Relaxed structures: Hf4CN3

Films of Hf4CN3 with (11-20) faces were cut to different thicknesses. Each has the bulk's composition, and bare surfaces. Indices refer to the conventional cell of the ordered crystal (R-3m). On the cubic axes of the simpler crystal in which C and N aren't told apart, (11-20) is of the type {110}. The in-plane lattice was held at the bulk's, and all atoms relaxed.

Hf4CN3 (R-3m), relaxed in PBEsol (VASP):
{"group": "R-3m", "cell": {"a": 3.198, "c": 31.315}, "sites": [["C", "3a", 0, 0, 0], ["Hf", "6c", 0, 0, 0.1258], ["Hf", "6c", 0, 0, 0.3746], ["N", "3b", 0, 0, 0.5], ["N", "6c", 0, 0, 0.2486]]}

The (11-20) surface of Hf4CN3 (R-3m), 4.8 Å film, relaxed in PBEsol (VASP):
24
Lattice="10.6003 0 0 -0.9648 5.4545 0 0 0 16.1981" pbc="T T F"
C -0.482 2.727 6.452
N 5.3 0 6.585
Hf 9.133 0.613 6.588
N 2.468 1.411 6.594
Hf 6.292 2.072 6.609
Hf 3.343 3.382 6.609
N 7.168 4.044 6.594
Hf 0.502 4.842 6.588
C 0 0 8.099
Hf 3.871 0.688 8.099
N 7.702 1.331 8.099
Hf 0.934 2.076 8.099
N 4.818 2.727 8.099
Hf 8.701 3.378 8.099
N 1.933 4.124 8.099
Hf 5.765 4.767 8.099
N 5.3 0 9.613
Hf 9.133 0.613 9.61
N 2.468 1.411 9.604
Hf 6.292 2.072 9.589
Hf 3.343 3.382 9.589
N 7.168 4.044 9.604
Hf 0.502 4.842 9.61
C -0.482 2.727 9.746

The (11-20) surface of Hf4CN3 (R-3m), 6.4 Å film, relaxed in PBEsol (VASP):
32
Lattice="10.6003 0 0 -0.9648 5.4545 0 0 0 17.7971" pbc="T T F"
C -0.482 2.727 6.495
N 5.3 0 6.587
Hf 9.097 0.661 6.642
N 2.486 1.38 6.603
Hf 6.226 2.064 6.594
Hf 3.41 3.39 6.594
N 7.149 4.075 6.603
Hf 0.538 4.793 6.642
C 0 0 8.026
Hf 0.962 2.057 8.001
Hf 8.673 3.397 8.001
Hf 3.872 0.683 8.063
N 7.683 1.346 8.053
N 4.818 2.727 8.077
N 1.953 4.108 8.053
Hf 5.763 4.772 8.063
N 5.3 0 9.72
N 2.435 1.381 9.744
Hf 6.246 2.045 9.734
Hf 3.39 3.41 9.734
N 7.201 4.074 9.744
Hf 9.156 0.67 9.796
C -0.482 2.727 9.771
Hf 0.48 4.785 9.796
Hf 3.892 0.663 11.203
N 7.632 1.347 11.194
Hf 1.021 2.066 11.155
N 4.818 2.727 11.21
Hf 8.615 3.388 11.155
N 2.004 4.107 11.194
Hf 5.743 4.792 11.203
C 0 0 11.302

The (11-20) surface of Hf4CN3 (R-3m), 8.0 Å film, relaxed in PBEsol (VASP):
40
Lattice="10.6003 0 0 -0.9648 5.4545 0 0 0 19.3961" pbc="T T F"
C -0.482 2.727 6.475
N 5.3 0 6.639
Hf 9.12 0.666 6.608
N 2.476 1.397 6.623
Hf 6.263 2.077 6.627
Hf 3.373 3.378 6.627
N 7.159 4.058 6.623
Hf 0.516 4.788 6.608
C 0 0 8.034
Hf 3.859 0.685 8.035
Hf 0.936 2.056 8.027
Hf 8.7 3.398 8.027
Hf 5.776 4.769 8.035
N 7.688 1.349 8.054
N 4.818 2.727 8.074
N 1.948 4.106 8.054
N 5.3 0 9.698
Hf 9.164 0.675 9.698
N 2.44 1.38 9.698
Hf 6.26 2.037 9.698
C -0.482 2.727 9.698
Hf 3.376 3.418 9.698
N 7.196 4.075 9.698
Hf 0.471 4.78 9.698
N 7.688 1.349 11.342
N 4.818 2.727 11.322
N 1.948 4.106 11.342
C 0 0 11.362
Hf 3.859 0.685 11.361
Hf 0.936 2.056 11.369
Hf 8.7 3.398 11.369
Hf 5.776 4.769 11.361
N 5.3 0 12.757
Hf 9.12 0.666 12.788
N 2.476 1.397 12.773
Hf 6.263 2.077 12.769
Hf 3.373 3.378 12.769
N 7.159 4.058 12.773
Hf 0.516 4.788 12.788
C -0.482 2.727 12.921
